Tetragonal CsCd2GaSe4 from first principles

CsCd2GaSe4 was derived from CsHg2GaSe4 (I222) by replacing Hg by Cd.

We optimised the atoms and lattice with plane-wave r2SCAN in our DFT code, keeping the symmetry. We then ran the hybrid HSE06 (VASP) on the result. For comparison we relaxed it with PBEsol (our DFT code) and the machine-learned potential SevenNet-0.

Computing times, on virtual CPUs of a shared AMD EPYC server
Method | k-points | One run
r2SCAN (our DFT code) | 5×5×5 | 80 s on 1 CPU
PBEsol (our DFT code) | 5×5×5 | 45 s on 1 CPU
r2SCAN+D4 (our DFT code) | 5×5×5 | 35 s on 1 CPU
r2SCANh (VASP) | 3×3×3 | not given
HSE06 (VASP) | 3×3×3 | not given
SevenNet-0 | n/a | under 1 s on 1 CPU
One run is the wall time to compute the 8-atom cell from scratch, at fixed geometry with those k-points, plus any analysis of its bands, orbitals and charges, which differs between methods.

The cell's proportions changed by 24% as it relaxed.

Band gap (eV): r2SCAN gives 0.60, HSE06 gives 1.08, PBEsol gives 0.11
Formation energy (eV/atom): r2SCAN gives −0.836, PBEsol gives −0.651, SevenNet-0 gives −0.718
Volume per atom (Å³): r2SCAN gives 29.67, PBEsol gives 28.80, SevenNet-0 gives 31.22
Bulk modulus (GPa): PBEsol gives 35, SevenNet-0 gives 32
Harmonic-mean electron mass (m_e): r2SCAN gives 0.092
Shear modulus (GPa): PBEsol gives 6, SevenNet-0 gives 9
Debye temperature from elasticity (K): PBEsol gives 118, SevenNet-0 gives 146

In r2SCAN the gap is direct; the valence edge is mainly Se p; the conduction edge is mainly Cd s and Se s.

At 0 K, r2SCAN finds no imaginary vibration at the zone centre.

Tetragonal, I-42m (No. 121), with a = 7.102 Å, c = 9.413 Å
Ga 2b (0, 0, 1/2)
Se 8i (0.194, 0.194, 0.351)
Cs 2a (0, 0, 0)
Cd 4d (0, 1/2, 1/4)

Cs has 4 Se at 3.38 Å; Cd has 4 Se at 2.74 Å; Ga has 4 Se at 2.40 Å.